Relaxed structures: VMoS2Te2

In VMoS2Te2, a fraction x of the Te atoms was replaced by Se. Every composition used one cell of 12 atoms with 4 of these sites, and the atoms and the lattice relaxed.

VMoS2Te2 (Cm), spin-polarized, relaxed in rev-vdW-DF2 (VASP):
{"group": "Cm", "cell": {"a": 5.823, "b": 3.362, "c": 13.218, "beta": 98.43}, "sites": [["Mo", "2a", 0.0097, 0.5, 0.5295], ["S", "2a", 0.2884, 0, 0.8647], ["S", "2a", 0.3803, 0.5, 0.6416], ["Te", "2a", 0.2944, 0.5, 0.3833], ["Te", "2a", 0.3699, 0, 0.1096], ["V", "2a", 0.4886, 0.5, 0.9653]]}

VMoS2Se2 (Cm), spin-polarized, relaxed in rev-vdW-DF2 (VASP):
{"group": "Cm", "cell": {"a": 5.61, "b": 3.239, "c": 12.548, "beta": 98.56}, "sites": [["Mo", "2a", 0.496, 0, 0.4876], ["S", "2a", 0.1217, 0, 0.3648], ["S", "2a", 0.2098, 0.5, 0.1298], ["Se", "2a", 0.1274, 0.5, 0.8823], ["Se", "2a", 0.2086, 0, 0.6258], ["V", "2a", 0.0052, 0, 0.0159]]}
